Tetragonal CaSn2Bi from first principles

CaSn2Bi was derived from CaSn2Sb (P4/mmm) by replacing Sb by Bi.

r2SCAN: meta-GGA DFT (our DFT code), gave the structure
HSE06: hybrid DFT (our DFT code), relaxed for itself
PBEsol: plane-wave DFT (our DFT code), relaxed for itself

Computing times, on virtual CPUs of a shared Intel Xeon server
Method | k-points | One run
r2SCAN (our DFT code) | 8×8×7 | 89 s on 1 CPU
r2SCAN (VASP) | 8×8×7 | not given
PBEsol (our DFT code) | 8×8×7 | 67 s on 1 CPU
LAK (VASP) | 8×8×7 | not given
HSE06 (our DFT code) | 7×7×6 | 2.8 min on 4 CPUs
RPA@r2SCAN (VASP) | n/a | not given
One run is the wall time to compute the 4-atom cell from scratch, at fixed geometry with those k-points, plus any analysis of its bands, orbitals and charges, which differs between methods. The RPA's time for a cell covers about twenty starts of its program, on the primitive cell and several k-meshes, which count as one run.

The Fermi velocity is from interpolated bands, which at times puts it 10 to 20% too low. HSE06 tends to make a metal's bands too wide and its moments too large, so a GGA is often nearer to measurement. The density of states is a broadened average over interpolated bands, and can be 20% or more from the value at the Fermi level itself.

The crystal is tetragonal (P4/mmm). Its primitive cell in fractional coordinates:
a, b, c = 4.72, 4.72, 5.056 Å; α, β, γ = 90°, 90°, 90°
Ca 0 0 0
Sn 0 0.5 0.5
Sn 0.5 0 0.5
Bi 0.5 0.5 0

Formation energy (eV/atom): r2SCAN gives −0.361, HSE06 gives −0.345, PBEsol gives −0.449
Volume per atom (Å³): r2SCAN gives 28.16, HSE06 gives 28.26, PBEsol gives 27.24
Bulk modulus (GPa): HSE06 gives 46, PBEsol gives 50
Density of states at E_F (states/eV per atom): r2SCAN gives 0.51, HSE06 gives 0.48, PBEsol gives 0.53
Highest phonon at Γ (cm⁻¹): r2SCAN gives 168, PBEsol gives 173
Mean Fermi velocity (10⁵ m/s): r2SCAN gives 7.4, HSE06 gives 7.0, PBEsol gives 7.0

It has no band gap in r2SCAN. It has none in HSE06 either. With 10×10×10 k-points in place of 8×8×7, r2SCAN gives a mean Fermi velocity of 8.0 × 10⁵ m/s.

At 0 K, r2SCAN finds no imaginary vibration at the zone centre, though the machine-learned potential MACE-MPA-0 finds a vibration that is very soft or unstable. The RPA's numerical error is about 5 meV per atom in a crystal with a clear gap and 15 in one without, or at times three times that, so it doesn't resolve smaller differences. In RPA@r2SCAN (VASP), at the r2SCAN geometry, this crystal's formation energy from the elements is −0.339 eV/atom.